Relaxed structures: Sc4Pd3In

One point defect at a time was put into Sc4Pd3In: Pd vacancy (14-fold site); Pd-on-In antisite. The perfect cell has 32 atoms. Its lattice was held, and the atoms relaxed.

A neutral Pd vacancy (14-fold site) in Sc4Pd3In (R-3m), 32-atom cell, relaxed in r2SCAN (VASP):
{"group": "R3m", "cell": {"a": 9.521, "c": 23.304}, "sites": [["In", "3a", 0, 0, 0.4989], ["In", "9b", 0.1693, 0.3387, 0.8337], ["Pd", "3a", 0, 0, 0.2432], ["Pd", "3a", 0, 0, 0.996], ["Pd", "9b", 0.0005, 0.5002, 0.0006], ["Pd", "9b", 0.1692, 0.3384, 0.5765], ["Pd", "9b", 0.1703, 0.3407, 0.0913], ["Sc", "3a", 0, 0, 0.1151], ["Sc", "3a", 0, 0, 0.3708], ["Sc", "3a", 0, 0, 0.6315], ["Sc", "3a", 0, 0, 0.8793], ["Sc", "9b", 0.0004, 0.5002, 0.6306], ["Sc", "9b", 0.1683, 0.3367, 0.7026], ["Sc", "9b", 0.1684, 0.3368, 0.2164], ["Sc", "9b", 0.1699, 0.3399, 0.4513]]}

A neutral Pd vacancy (14-fold site) in Sc4Pd3In (R-3m), 32-atom cell, relaxed in PBEsol (Quantum ESPRESSO):
{"group": "R3m", "cell": {"a": 9.419, "c": 23.056}, "sites": [["In", "3a", 0, 0, 0.4986], ["In", "9b", 0.1706, 0.3411, 0.8339], ["Pd", "3a", 0, 0, 0.2424], ["Pd", "3a", 0, 0, 0.9942], ["Pd", "9b", 0.0013, 0.5006, 0.0005], ["Pd", "9b", 0.1701, 0.3402, 0.5771], ["Pd", "9b", 0.1707, 0.3415, 0.0916], ["Sc", "3a", 0, 0, 0.1139], ["Sc", "3a", 0, 0, 0.3707], ["Sc", "3a", 0, 0, 0.6319], ["Sc", "3a", 0, 0, 0.8777], ["Sc", "9b", 0.0003, 0.5002, 0.6307], ["Sc", "9b", 0.1683, 0.3366, 0.7028], ["Sc", "9b", 0.1689, 0.3378, 0.2166], ["Sc", "9b", 0.1707, 0.3415, 0.4514]]}

A neutral Pd-on-In antisite in Sc4Pd3In (R-3m), 32-atom cell, relaxed in r2SCAN (VASP):
{"group": "R-3m", "cell": {"a": 9.521, "c": 23.304}, "sites": [["In", "9e", 0, 0.5, 0], ["Pd", "3a", 0, 0, 0], ["Pd", "3b", 0, 0, 0.5], ["Pd", "6c", 0, 0, 0.2555], ["Pd", "9d", 0, 0.5, 0.5], ["Pd", "18h", 0.0059, 0.503, 0.2539], ["Sc", "6c", 0, 0, 0.1276], ["Sc", "6c", 0, 0, 0.3812], ["Sc", "18h", 0.0042, 0.5021, 0.8702], ["Sc", "18h", 0.0126, 0.5063, 0.6204]]}

A neutral Pd-on-In antisite in Sc4Pd3In (R-3m), 32-atom cell, relaxed in PBEsol (Quantum ESPRESSO):
{"group": "R-3m", "cell": {"a": 9.419, "c": 23.056}, "sites": [["In", "9e", 0, 0.5, 0], ["Pd", "3a", 0, 0, 0], ["Pd", "3b", 0, 0, 0.5], ["Pd", "6c", 0, 0, 0.2554], ["Pd", "9d", 0, 0.5, 0.5], ["Pd", "18h", 0.006, 0.503, 0.2539], ["Sc", "6c", 0, 0, 0.1275], ["Sc", "6c", 0, 0, 0.3811], ["Sc", "18h", 0.0041, 0.502, 0.8702], ["Sc", "18h", 0.0125, 0.5063, 0.6204]]}
